In6NP4As (P3m1)

The starting structure is that of InP (F-43m), with 1/6 of the P replaced by As and 1/6 of the P replaced by N in one ordered arrangement.

How was it computed?
We optimised the atoms and lattice with plane-wave r2SCAN in VASP, keeping the symmetry. For comparison we relaxed it with PBEsol (VASP).

Computing times, on virtual CPUs of a shared AMD EPYC server
Method | k-points | One run
r2SCAN (VASP) | 7×7×1 | not given
PBEsol (VASP) | 7×7×1 | not given
rSCAN (GPAW) | 7×7×1 | 2.2 min on 8 CPUs
One run is the wall time to compute the 12-atom cell from scratch, at fixed geometry with those k-points, plus any analysis of its bands, orbitals and charges, which differs between methods.

The formation energy's elemental references include orthorhombic P. The hardness isn't simulated, but is estimated as 0.151 times the shear modulus, by Teter's empirical rule. In tests on known covalent crystals, that was typically within 20% of the measured hardness, and at times 50% off. It leaves out the hardening of real samples by alloying, dopants and other defects.

Where are the atoms?
The crystal is trigonal (P3m1). Its primitive cell in extended XYZ format, in Å:
12
Lattice="4.0974 0 0 -2.0487 3.5484 0 0 0 20.1411" pbc="T T T"
N 0 0 12.517
P 0 0 2.544
P 0 2.366 5.991
P 2.049 1.183 9.436
P 2.049 1.183 19.238
As 0 2.366 15.675
In 0 0 20.14
In 0 2.366 3.447
In 2.049 1.183 6.893
In 0 0 10.342
In 0 2.366 13.035
In 2.049 1.183 16.696

What is known of its stability?
At 0 K, PBEsol finds no imaginary vibration at the zone centre.

What does the calculation predict?
Formation energy (eV/atom): r2SCAN gives −0.226, PBEsol gives −0.073
Volume per atom (Å³): r2SCAN gives 24.40, PBEsol gives 24.11
Bulk modulus (GPa): r2SCAN gives 71, PBEsol gives 68
Vickers hardness estimate (GPa): r2SCAN gives 4.8, PBEsol gives 4.4

It has no band gap in r2SCAN. The tight-binding model GFN1-xTB disagrees on the Vickers hardness estimate, giving 2.7 GPa. The hybrid HSEsol in the program VASP has no result, as it failed a test of convergence. The hybrid HSE06 in the program VASP has no result, as it failed a test of convergence.